Relaxed structures: NbW4

In NbW4, every Nb atom was replaced by Ti or Ta. Each began in the structure of NbW4, and the atoms and the lattice relaxed within its symmetry.

TaW4 (R-3m), relaxed in PBE (Quantum ESPRESSO):
{"group": "R-3m", "cell": {"a": 4.53, "c": 13.881}, "sites": [["Ta", "3a", 0, 0, 0], ["W", "6c", 0, 0, 0.2017], ["W", "6c", 0, 0, 0.4011]]}
